Ge3S5Te (P31m)

This crystal was built from Hf3S5Te (P31m; itself made from HfS2 by substitution) by replacing Hf by Ge.

How was it computed?
Structure relaxed by r2SCAN+rVV10 in our DFT code. Also run on that structure: the hybrid HSE06 (our DFT code) and mTASK (VASP). Relaxed separately: rVV10 (our DFT code).

Computing times, on virtual CPUs of a shared AMD EPYC server
Method | k-points | One run
r2SCAN+rVV10 (our DFT code) | 6×6×5 | 64 s on 1 CPU
rVV10 (our DFT code) | 6×6×5 | 44 s on 1 CPU
rSCAN (VASP) | 6×6×5 | not given
mTASK (VASP) | 6×6×5 | not given
HSE06 (our DFT code) | 3×3×3 | 66 s on 1 CPU
One run is the wall time to compute the 9-atom cell from scratch, at fixed geometry with those k-points, plus any analysis of its bands, orbitals and charges, which differs between methods.

Spin-orbit coupling is left out of the properties listed below, though the crystal holds Te. The formation energy's elemental references include the S8 molecule. mTASK is a more strongly nonlocal form of the meta-GGA TASK, made for the gaps of low-dimensional materials.

Where are the atoms?
The crystal is trigonal (P31m). Its primitive cell in extended XYZ format, in Å:
9
Lattice="6.0563 0 0 -3.0281 5.2449 0 0 0 6.086" pbc="T T T"
S 4.031 0 1.411
S 0 3.497 4.758
S 1.012 1.754 1.411
S -2.016 3.491 1.411
S 3.028 1.748 4.758
Te 0 0 4.404
Ge 2.094 0 0.036
Ge -1.047 1.814 0.036
Ge 1.981 3.431 0.036

Ge has 5 S at 2.38 to 2.48 and 1 Te at 2.71 Å.

What does the calculation predict?
Band gap (eV): r2SCAN+rVV10 gives 0.38, HSE06 gives 0.80, rVV10 gives 0.04, mTASK gives 0.87
Formation energy (eV/atom): r2SCAN+rVV10 gives −0.251, rVV10 gives −0.199
Volume per atom (Å³): r2SCAN+rVV10 gives 21.48, rVV10 gives 22.03
Bulk modulus (GPa): rVV10 gives 39
Harmonic-mean electron mass (m_e): r2SCAN+rVV10 gives 0.322, mTASK gives 0.366
Harmonic-mean hole mass (m_e): r2SCAN+rVV10 gives 0.55

In r2SCAN+rVV10 the gap is indirect; the valence edge is mainly S p and Te p; the conduction edge is mainly S p and Ge s.

What is known of its stability?
At 0 K, r2SCAN+rVV10 finds no imaginary vibration at the zone centre.